Relaxed structures: AgGaS2

Films of AgGaS2 with (110) faces were cut to different thicknesses. Each has the bulk's composition, and bare surfaces. Indices refer to the conventional cell of the ordered crystal (I-42d). The in-plane lattice was held at the bulk's, and all atoms relaxed.

The (110) surface of AgGaS2 (I-42d), 4.0 Å film, relaxed in PBEsol (VASP):
8
Lattice="6.5922 -0.0025 0 -1.7472 6.3565 0 0 0 15.2544" pbc="T T F"
S 2.573 1.796 6.088
S 5.223 4.907 6.789
Ga 1.012 0.692 7.188
Ag 2.862 3.802 7.397
Ag 3.736 0.624 7.858
Ga 0.139 3.87 8.066
S 6.097 1.729 8.466
S 1.699 4.974 9.166

The (110) surface of AgGaS2 (I-42d), 8.0 Å film, relaxed in PBEsol (VASP):
16
Lattice="6.5922 -0.0025 0 -1.7472 6.3565 0 0 0 19.2512" pbc="T T F"
S 2.635 1.582 6.115
S -1.207 4.908 6.709
Ag 3.234 3.712 7.085
Ga 0.956 0.727 7.189
Ag 3.596 0.955 8.315
S 6.068 1.708 8.593
Ga -0.343 4.016 8.607
S 1.81 4.789 8.796
S 5.106 4.788 10.455
Ga 2.953 4.014 10.644
S 2.772 1.709 10.658
Ag 0.3 0.957 10.936
Ga 4.252 0.726 12.062
Ag -0.062 3.713 12.166
S 2.089 4.907 12.542
S 5.931 1.581 13.136

The (110) surface of AgGaS2 (I-42d), 12.0 Å film, relaxed in PBEsol (VASP):
24
Lattice="6.5922 -0.0025 0 -1.7472 6.3565 0 0 0 23.248" pbc="T T F"
S 2.662 1.58 6.109
S -1.2 4.885 6.758
Ag 3.224 3.695 7.138
Ga 0.985 0.708 7.172
Ag 3.6 0.933 8.306
S 6.059 1.692 8.514
Ga -0.331 3.982 8.648
S 1.812 4.79 8.85
S 5.154 4.704 10.529
Ag 0.576 0.84 10.605
S 2.911 1.745 10.661
Ga 2.967 4.04 10.688
Ga 3.841 0.862 12.56
Ag -0.297 4.019 12.643
S 2.038 4.923 12.587
S 6.027 1.525 12.718
S 2.686 1.612 14.398
Ga 0.543 0.804 14.6
S 5.186 4.87 14.734
Ag 2.726 4.111 14.942
Ag 4.097 0.517 16.11
Ga 0.111 3.886 16.076
S -0.327 1.707 16.49
S 1.789 4.758 17.139

The (110) surface of AgGaS2 (I-42d), 16.0 Å film, relaxed in PBEsol (VASP):
32
Lattice="6.5922 -0.0025 0 -1.7472 6.3565 0 0 0 27.2447" pbc="T T F"
S 2.671 1.551 6.12
S -1.194 4.872 6.741
Ag 3.241 3.676 7.117
Ga 0.983 0.693 7.177
Ag 3.6 0.932 8.333
S 6.068 1.679 8.535
Ga -0.323 3.971 8.633
S 1.82 4.776 8.815
S 5.156 4.715 10.501
Ag 0.582 0.856 10.649
Ga 2.979 4.036 10.65
S 2.923 1.74 10.696
S 2.021 4.912 12.523
Ga 3.846 0.839 12.598
Ag -0.307 4.013 12.599
S 6.025 1.531 12.77
S 2.729 1.532 14.474
Ga 0.55 0.84 14.646
Ag 2.989 4.012 14.646
S -1.275 4.913 14.721
S -0.374 1.741 16.549
Ag 3.878 0.855 16.596
Ga -0.318 4.038 16.595
S 1.86 4.716 16.744
S 5.117 4.775 18.43
Ga 2.974 3.97 18.612
S 2.772 1.681 18.71
Ag 0.304 0.933 18.912
Ga 4.279 0.692 20.068
Ag -0.055 3.677 20.128
S 2.102 4.871 20.504
S 5.967 1.55 21.124
